Magnetic moments of GdPd2Cd4 (P42/mnm)

The starting structure is that of SrPt2Cd4 (P42/mnm), with Sr replaced by Gd, and Pt replaced by Pd.

Method
VASP relaxed the atoms and the lattice in PBE+U, with PBE PAW potentials (Pd, Cd, Gd), a 520 eV cutoff, Gaussian smearing of 0.1 eV, U = 6 eV on Gd f and 3×3×6 k-points along the computed cell's own vectors. The spins are collinear and spin–orbit coupling is left out, so no moment has an orbital part. An atom's moment is the part within a sphere round it, so the atoms' moments needn't add up to the cell's. In a test, a search of spin orders like the one below ended with antiparallel spins for three in four known antiferromagnets, and with parallel ones for seven in eight ferromagnets.

Computing times, on virtual CPUs of a shared server
Method | k-points | Work | Runs | Total CPU time
PBE+U (VASP) | 3×3×6 | 1 cell of 14 atoms, relaxed | 17 | 14 h
A total includes any relaxation, mostly from another method's geometry, and further runs for band edges, spin states, other properties or references, whose cells and meshes can differ.

The PBE+U formation energy is against the pure elements, each relaxed by the same method, and has no fitted corrections. In a test on known compounds, such values lay typically 0.05 eV per atom from measured enthalpies, and over 0.18 in one case of ten. It doesn't show whether the crystal is stable against other compounds.

Structure
The crystal is tetragonal (P42/mnm). Its 14-atom cell in POSCAR format:
GdPd2Cd4
1.0
8.4294 0 0
0 8.4294 0
0 0 4.2919
Pd Cd Gd
4 8 2
Direct
0.8195 0.1805 0.5
0.1805 0.8195 0.5
0.3195 0.3195 0
0.6805 0.6805 0
0.3454 0.1029 0.5
0.6546 0.8971 0.5
0.8454 0.3971 0
0.1546 0.6029 0
0.1029 0.3454 0.5
0.8971 0.6546 0.5
0.3971 0.8454 0
0.6029 0.1546 0
0.5 0.5 0.5
0 0 0

Spin moments in μB, in the same order of atoms:
PBE+U: −0.01 −0.01 −0.01 −0.01 0.00 0.00 0.00 0.00 0.00 0.00 0.00 0.00 6.93 6.93

Results
Net spin moment of the 14-atom cell: PBE+U gives 14.45 μB
Formation energy: PBE+U gives −0.399 eV/atom
Volume: PBE+U gives 21.78 Å³ per atom

In PBE+U the state given has parallel spins, and no gap or one of under 0.1 eV. Its spins started with sizes of 7 μB on Gd. The crystal was first relaxed from a start with parallel spins, and two other patterns of signs were then tried at that geometry. The first state is the one given. The nearest other had antiparallel spins that cancel, and lay 2 meV per atom of Gd above it. So small a difference leaves the true order open. The relaxation kept the symmetry of the atoms and their starting spins. Any distortions of under 0.02 Å were then averaged out.